Relaxed structures from a DFT study of interstitial Li in BN (F-43m)

They can include metastable forms, forms that only their symmetry keeps from distorting, and reference structures, such as a clean host or a free molecule. Many lattices were held, and may come from another functional.

A supercell with the defect (32 B, 1 Li and 32 N atoms, charge +1), relaxed in r2SCAN:
65
Lattice="0 7.2267 0 -7.2267 0 0 0 0 7.2267" pbc="T T T"
Li -5.42 0 0
B -3.523 0 0
B -0.09 0 0
B -1.807 1.82 0
B -5.42 1.897 0
B -3.6 3.613 0
B -0.013 3.613 0
B -5.42 5.33 0
B -1.807 5.407 0
N -6.355 0.936 0.936
N -2.698 0.908 0.908
N -4.512 2.722 0.908
N -0.907 2.714 0.905
N -6.328 4.505 0.908
N -2.706 4.513 0.905
N -4.484 6.291 0.936
N -0.915 6.319 0.908
B -1.807 0 1.82
B -3.61 1.81 1.81
B -0.019 1.825 1.825
B -5.42 3.613 1.82
B -1.807 3.613 1.809
B -3.595 5.402 1.825
B -0.003 5.417 1.81
B -5.42 0 1.897
N -4.512 0.908 2.722
N -0.907 0.905 2.714
N -6.325 2.714 2.714
N -2.71 2.71 2.71
N -4.515 4.513 2.714
N -0.903 4.517 2.71
N -6.328 6.319 2.722
N -2.706 6.322 2.714
B -3.6 0 3.613
B -0.013 0 3.613
B -5.42 1.82 3.613
B -1.807 1.809 3.613
B -3.611 3.613 3.613
B -0.002 3.613 3.613
B -5.42 5.407 3.613
B -1.807 5.418 3.613
N -6.328 0.908 4.505
N -2.706 0.905 4.513
N -4.515 2.714 4.513
N -0.903 2.71 4.517
N -6.325 4.513 4.513
N -2.71 4.517 4.517
N -4.512 6.319 4.505
N -0.907 6.322 4.513
B -5.42 0 5.33
B -1.807 0 5.407
B -3.595 1.825 5.401
B -0.003 1.81 5.417
B -5.42 3.613 5.407
B -1.807 3.613 5.418
B -3.61 5.417 5.417
B -0.019 5.401 5.401
N -4.484 0.936 6.291
N -0.915 0.908 6.319
N -6.328 2.722 6.319
N -2.706 2.714 6.322
N -4.512 4.505 6.319
N -0.907 4.513 6.322
N -6.356 6.291 6.291
N -2.698 6.319 6.319

A supercell with the defect (108 B, 1 Li and 108 N atoms, charge +1), relaxed in r2SCAN:
217
Lattice="0 10.84 0 -10.84 0 0 0 0 10.84" pbc="T T T"
Li -9.034 0 0
B -7.131 0 0
B -3.613 0 0
B -0.095 0 0
B -1.82 1.817 0.003
B -9.033 1.902 0
B -3.613 3.618 0
B -0.01 3.627 0.003
B -9.033 5.42 0
B -5.415 5.42 0
B -1.811 5.42 0
B -7.216 7.213 0.003
B -3.613 7.222 0
B -9.033 8.938 0
B -5.406 9.023 0.003
N -9.97 0.937 0.937
N -6.308 0.907 0.907
N -2.713 0.905 0.905
N -8.126 2.725 0.907
N -4.515 2.713 0.904
N -0.911 2.717 0.906
N -9.939 4.52 0.905
N -6.32 4.519 0.904
N -2.712 4.519 0.904
N -8.128 6.32 0.905
N -4.515 6.321 0.904
N -0.906 6.321 0.904
N -9.941 8.114 0.907
N -6.316 8.123 0.906
N -2.712 8.127 0.904
N -8.097 9.903 0.937
N -4.514 9.935 0.905
N -0.919 9.933 0.907
B -1.82 0.003 1.817
B -7.222 1.811 1.811
B -3.614 1.81 1.81
B -0.023 1.83 1.83
B -9.036 3.627 1.817
B -5.417 3.616 1.807
B -1.813 3.62 1.81
B -7.223 5.419 1.81
B -3.613 5.42 1.808
B -0.003 5.421 1.81
B -9.03 7.213 1.817
B -5.413 7.22 1.81
B -1.809 7.224 1.808
B -7.204 9.01 1.83
B -3.612 9.03 1.81
B -0.005 9.029 1.811
B -5.406 10.837 1.817
B -9.033 0 1.902
N -8.126 0.907 2.726
N -4.515 0.904 2.713
N -0.911 0.906 2.717
N -9.939 2.717 2.717
N -6.324 2.709 2.709
N -2.712 2.712 2.712
N -8.13 4.519 2.713
N -4.517 4.517 2.711
N -0.905 4.519 2.712
N -9.937 6.321 2.713
N -6.321 6.321 2.712
N -2.71 6.323 2.711
N -8.127 8.123 2.717
N -4.515 8.128 2.712
N -0.903 8.131 2.709
N -9.941 9.933 2.726
N -6.316 9.934 2.717
N -2.712 9.936 2.713
B -3.613 0 3.618
B -0.01 0.003 3.627
B -9.036 1.817 3.627
B -5.417 1.808 3.616
B -1.813 1.811 3.62
B -7.226 3.616 3.616
B -3.614 3.615 3.615
B -0.004 3.62 3.62
B -9.033 5.42 3.618
B -5.418 5.419 3.615
B -1.808 5.421 3.615
B -7.223 7.22 3.62
B -3.612 7.225 3.615
B -0.001 7.224 3.616
B -9.03 9.023 3.627
B -5.413 9.03 3.62
B -1.809 9.032 3.616
B -7.216 10.837 3.627
N -9.939 0.905 4.52
N -6.32 0.904 4.519
N -2.712 0.904 4.519
N -8.13 2.713 4.519
N -4.517 2.711 4.517
N -0.905 2.712 4.519
N -9.938 4.519 4.519
N -6.323 4.517 4.517
N -2.711 4.517 4.517
N -8.129 6.321 4.519
N -4.516 6.323 4.517
N -0.904 6.323 4.517
N -9.937 8.127 4.519
N -6.321 8.128 4.519
N -2.71 8.129 4.517
N -8.128 9.935 4.52
N -4.515 9.936 4.519
N -0.906 9.936 4.519
B -9.033 0 5.42
B -5.415 0 5.42
B -1.811 0 5.42
B -7.223 1.81 5.419
B -3.613 1.808 5.42
B -0.003 1.81 5.421
B -9.033 3.618 5.42
B -5.418 3.615 5.419
B -1.808 3.615 5.421
B -7.225 5.42 5.42
B -3.613 5.42 5.42
B -0.001 5.42 5.42
B -9.033 7.222 5.42
B -5.418 7.225 5.421
B -1.808 7.225 5.419
B -7.223 9.03 5.421
B -3.613 9.032 5.42
B -0.003 9.03 5.419
N -8.128 0.905 6.32
N -4.515 0.904 6.321
N -0.906 0.904 6.321
N -9.937 2.713 6.321
N -6.321 2.712 6.321
N -2.71 2.711 6.323
N -8.129 4.519 6.321
N -4.516 4.517 6.323
N -0.904 4.516 6.323
N -9.938 6.321 6.321
N -6.323 6.323 6.323
N -2.711 6.323 6.323
N -8.13 8.127 6.321
N -4.517 8.129 6.323
N -0.905 8.128 6.321
N -9.939 9.935 6.32
N -6.32 9.936 6.321
N -2.712 9.936 6.321
B -7.216 0.003 7.213
B -3.613 0 7.222
B -9.03 1.817 7.213
B -5.413 1.811 7.22
B -1.809 1.808 7.224
B -7.223 3.62 7.22
B -3.612 3.615 7.225
B -0.001 3.616 7.224
B -9.033 5.42 7.222
B -5.418 5.421 7.225
B -1.808 5.419 7.225
B -7.226 7.224 7.224
B -3.614 7.225 7.225
B -0.004 7.22 7.22
B -9.036 9.023 7.213
B -5.417 9.033 7.224
B -1.813 9.03 7.22
B -0.01 10.837 7.213
N -9.941 0.907 8.115
N -6.316 0.906 8.123
N -2.712 0.904 8.127
N -8.127 2.717 8.123
N -4.515 2.712 8.128
N -0.903 2.709 8.131
N -9.937 4.519 8.127
N -6.321 4.519 8.128
N -2.71 4.517 8.129
N -8.13 6.321 8.127
N -4.517 6.323 8.129
N -0.905 6.321 8.128
N -9.939 8.123 8.123
N -6.324 8.131 8.131
N -2.712 8.128 8.128
N -8.126 9.933 8.115
N -4.515 9.936 8.127
N -0.911 9.934 8.123
B -9.033 0 8.938
B -5.406 0.003 9.023
B -7.204 1.83 9.01
B -3.612 1.81 9.03
B -0.004 1.811 9.029
B -9.03 3.627 9.023
B -5.413 3.62 9.029
B -1.809 3.616 9.032
B -7.223 5.421 9.03
B -3.613 5.42 9.032
B -0.003 5.419 9.03
B -9.036 7.213 9.023
B -5.417 7.224 9.032
B -1.813 7.22 9.029
B -7.222 9.029 9.029
B -3.614 9.03 9.03
B -0.023 9.01 9.01
B -1.82 10.837 9.023
N -8.096 0.937 9.903
N -4.514 0.905 9.935
N -0.919 0.907 9.933
N -9.941 2.725 9.933
N -6.316 2.717 9.934
N -2.712 2.713 9.936
N -8.128 4.52 9.935
N -4.515 4.519 9.936
N -0.906 4.519 9.936
N -9.939 6.32 9.935
N -6.32 6.321 9.936
N -2.712 6.321 9.936
N -8.126 8.114 9.933
N -4.515 8.127 9.936
N -0.911 8.123 9.934
N -9.97 9.903 9.903
N -6.308 9.933 9.933
N -2.713 9.935 9.935
B -5.406 1.817 10.837
B -7.216 3.627 10.837
B -0.01 7.213 10.837
B -1.82 9.023 10.837

A supercell with the defect (32 B, 1 Li and 32 N atoms, charge +1), relaxed in HSE06 with r2SCAN's correction to the forces for the k-mesh:
65
Lattice="0 7.1949 0 -7.1949 0 0 0 0 7.1949" pbc="T T T"
Li -5.396 0 0
N -6.328 0.93 0.932
N -2.687 0.903 0.905
N -4.493 2.709 0.905
N -0.904 2.701 0.902
N -6.301 4.484 0.905
N -2.695 4.492 0.902
N -4.466 6.263 0.932
N -0.912 6.29 0.905
B -1.798 0.001 1.81
B -3.593 1.803 1.801
B -0.018 1.819 1.817
B -5.395 3.598 1.81
B -1.798 3.598 1.8
B -3.577 5.378 1.817
B -0.002 5.394 1.801
B -5.395 0.001 1.884
N -4.493 0.903 2.711
N -0.904 0.9 2.703
N -6.298 2.701 2.703
N -2.699 2.697 2.699
N -4.496 4.492 2.703
N -0.9 4.496 2.699
N -6.301 6.29 2.711
N -2.695 6.293 2.703
B -3.584 0.001 3.596
B -0.012 0.001 3.596
B -5.395 1.812 3.596
B -1.798 1.802 3.596
B -3.594 3.598 3.596
B -0.001 3.598 3.596
B -5.395 5.385 3.596
B -1.798 5.395 3.596
N -6.301 0.903 4.486
N -2.695 0.9 4.494
N -4.496 2.701 4.494
N -0.9 2.697 4.498
N -6.298 4.492 4.494
N -2.699 4.496 4.498
N -4.493 6.29 4.486
N -0.904 6.293 4.494
B -5.395 0.001 5.308
B -1.798 0.001 5.382
B -3.577 1.819 5.376
B -0.002 1.803 5.392
B -5.395 3.598 5.382
B -1.798 3.598 5.393
B -3.593 5.394 5.392
B -0.018 5.378 5.376
N -4.466 0.93 6.264
N -0.912 0.903 6.292
N -6.301 2.709 6.292
N -2.695 2.701 6.295
N -4.493 4.484 6.292
N -0.904 4.492 6.295
N -6.328 6.263 6.264
N -2.687 6.29 6.292
B -3.51 0.001 7.194
B -0.086 0.001 7.194
B -1.798 1.812 7.194
B -5.395 1.887 7.194
B -3.584 3.598 7.194
B -0.012 3.598 7.194
B -5.395 5.31 7.194
B -1.798 5.385 7.194

A supercell with the defect (32 B, 1 Li and 32 N atoms, charge +1), relaxed in PBEsol with r2SCAN's correction to the forces for the k-mesh:
65
Lattice="0 7.2134 0 -7.2134 0 0 0 0 7.2134" pbc="T T T"
Li -5.41 0 0
N -6.346 0.933 0.936
N -2.694 0.906 0.907
N -4.504 2.716 0.907
N -0.907 2.708 0.904
N -6.318 4.495 0.908
N -2.702 4.503 0.904
N -4.476 6.278 0.936
N -0.915 6.306 0.908
B -1.802 0.001 1.815
B -3.602 1.808 1.806
B -0.018 1.824 1.822
B -5.409 3.608 1.815
B -1.802 3.608 1.804
B -3.586 5.392 1.822
B -0.002 5.408 1.806
B -5.409 0.001 1.89
N -4.504 0.906 2.718
N -0.907 0.902 2.71
N -6.314 2.708 2.71
N -2.706 2.704 2.706
N -4.508 4.503 2.71
N -0.902 4.507 2.706
N -6.318 6.306 2.718
N -2.702 6.309 2.71
B -3.593 0.001 3.605
B -0.012 0.001 3.606
B -5.409 1.817 3.605
B -1.802 1.807 3.606
B -3.603 3.608 3.605
B -0.001 3.608 3.606
B -5.409 5.398 3.606
B -1.802 5.409 3.606
N -6.318 0.906 4.497
N -2.702 0.902 4.505
N -4.508 2.708 4.505
N -0.902 2.704 4.509
N -6.314 4.503 4.505
N -2.706 4.507 4.509
N -4.504 6.306 4.497
N -0.907 6.309 4.505
B -5.409 0.001 5.321
B -1.802 0.001 5.396
B -3.586 1.824 5.389
B -0.002 1.808 5.405
B -5.409 3.608 5.396
B -1.802 3.608 5.407
B -3.602 5.408 5.405
B -0.018 5.392 5.389
N -4.476 0.934 6.28
N -0.915 0.906 6.308
N -6.318 2.716 6.308
N -2.702 2.708 6.311
N -4.504 4.495 6.308
N -0.907 4.503 6.311
N -6.346 6.278 6.28
N -2.694 6.306 6.308
B -3.518 0.001 7.212
B -0.086 0.001 7.212
B -1.802 1.817 7.212
B -5.409 1.892 7.212
B -3.593 3.608 7.212
B -0.012 3.608 7.212
B -5.409 5.324 7.212
B -1.802 5.398 7.212
